Crystal record: In3Ga2N5 (R-3m)

This crystal was modelled from Sc3Ga2N5 (R-3m; itself made from ScN by substitution) by replacing Sc by In.

PBE: plane-wave DFT (VASP), gave the structure
mBJ: DFT with a model potential (VASP), at the PBE geometry
MACE-MPA-0: machine-learned potential, relaxed for itself

Computing times, on virtual CPUs of a shared server
Method | k-points | One run
PBE (VASP) | 9×9×9 | 3.6 min on 4 CPUs
mBJ (VASP) | 9×9×9 | 21 min on 8 CPUs
MACE-MPA-0 | n/a | under 1 s on 1 CPU
One run is the wall time to compute the 10-atom cell from scratch, at fixed geometry with those k-points, plus any analysis of its bands, orbitals and charges, which differs between methods.

A machine-learned potential finds that this structure, once disturbed, distorts and gains at least 56 meV per atom.

Property | PBE | mBJ | MACE-MPA-0
Band gap (eV) | 0.24 | 1.31 | n/a
Formation energy (eV/atom) | 0.249 | n/a | 0.185
Volume per atom (Å³) | 11.74 | n/a | 11.68
Bulk modulus (GPa) | n/a | n/a | 180

At 0 K, MACE-MPA-0 finds it unstable, with imaginary vibration at the zone centre (down to 132i cm⁻¹). In PBE it is unstable against its elements.

{"space_group": "R-3m (No. 166, hexagonal axes)", "abc_angstrom": [3.21, 3.21, 39.459], "angles": [90, 90, 120], "sites": [["N", "6c", 0, 0, 0.2018], ["N", "6c", 0, 0, 0.3939], ["N", "3a", 0, 0, 0], ["In", "6c", 0, 0, 0.0965], ["In", "3b", 0, 0, 0.5], ["Ga", "6c", 0, 0, 0.3026]]}

In has 6 N at 2.31 to 2.33 Å; Ga has 6 N at 2.20 to 2.21 Å.